Relaxed structures: CsNdO2

Hydrostatic pressure was applied to CsNdO2. The atoms and the lattice relaxed at each pressure.

CsNdO2 (R-3m), spin-polarized, relaxed in vdW-DF2 (VASP) (doubtful: the run may have ended in a false, metastable or unconverged electronic or spin state):
{"group": "R-3m", "cell": {"a": 3.749, "c": 21.099}, "sites": [["Cs", "3a", 0, 0, 0], ["Nd", "3b", 0, 0, 0.5], ["O", "6c", 0, 0, 0.2227]]}

CsNdO2 (R-3m), at 2 GPa, spin-polarized, relaxed in PBEsol (our DFT code) (doubtful):
{"group": "R-3m", "cell": {"a": 3.584, "c": 20.142}, "sites": [["Cs", "3a", 0, 0, 0], ["Nd", "3b", 0, 0, 0.5], ["O", "6c", 0, 0, 0.2232]]}

CsNdO2 (R-3m), at 2 GPa, spin-polarized, relaxed in vdW-DF2 (VASP):
{"group": "R-3m", "cell": {"a": 3.73, "c": 20.819}, "sites": [["Cs", "3a", 0, 0, 0], ["Nd", "3b", 0, 0, 0.5], ["O", "6c", 0, 0, 0.2233]]}

CsNdO2 (R-3m), at 2 GPa, spin-polarized, relaxed in r2SCAN (our DFT code):
{"group": "R-3m", "cell": {"a": 3.647, "c": 20.358}, "sites": [["Cs", "3a", 0, 0, 0], ["Nd", "3b", 0, 0, 0.5], ["O", "6c", 0, 0, 0.2231]]}

CsNdO2 (R-3m), at 4 GPa, spin-polarized, relaxed in PBEsol (our DFT code) (doubtful):
{"group": "R-3m", "cell": {"a": 3.561, "c": 19.955}, "sites": [["Cs", "3a", 0, 0, 0], ["Nd", "3b", 0, 0, 0.5], ["O", "6c", 0, 0, 0.2236]]}

CsNdO2 (R-3m), at 4 GPa, spin-polarized, relaxed in vdW-DF2 (VASP):
{"group": "R-3m", "cell": {"a": 3.703, "c": 20.595}, "sites": [["Cs", "3a", 0, 0, 0], ["Nd", "3b", 0, 0, 0.5], ["O", "6c", 0, 0, 0.2238]]}

CsNdO2 (R-3m), at 4 GPa, spin-polarized, relaxed in r2SCAN (our DFT code):
{"group": "R-3m", "cell": {"a": 3.625, "c": 20.155}, "sites": [["Cs", "3a", 0, 0, 0], ["Nd", "3b", 0, 0, 0.5], ["O", "6c", 0, 0, 0.2236]]}

CsNdO2 (R-3m), at 4 GPa, spin-polarized, relaxed in HSE06 (our DFT code):
{"group": "R-3m", "cell": {"a": 3.615, "c": 20.182}, "sites": [["Cs", "3a", 0, 0, 0], ["Nd", "3b", 0, 0, 0.5], ["O", "6c", 0, 0, 0.2235]]}

CsNdO2 (R-3m), at 8 GPa, spin-polarized, relaxed in PBEsol (our DFT code):
{"group": "R-3m", "cell": {"a": 3.52, "c": 19.636}, "sites": [["Cs", "3a", 0, 0, 0], ["Nd", "3b", 0, 0, 0.5], ["O", "6c", 0, 0, 0.2244]]}

CsNdO2 (R-3m), at 8 GPa, spin-polarized, relaxed in r2SCAN (our DFT code):
{"group": "R-3m", "cell": {"a": 3.585, "c": 19.81}, "sites": [["Cs", "3a", 0, 0, 0], ["Nd", "3b", 0, 0, 0.5], ["O", "6c", 0, 0, 0.2245]]}

CsNdO2 (R-3m), at 8 GPa, spin-polarized, relaxed in HSE06 (our DFT code):
{"group": "R-3m", "cell": {"a": 3.576, "c": 19.832}, "sites": [["Cs", "3a", 0, 0, 0], ["Nd", "3b", 0, 0, 0.5], ["O", "6c", 0, 0, 0.2244]]}
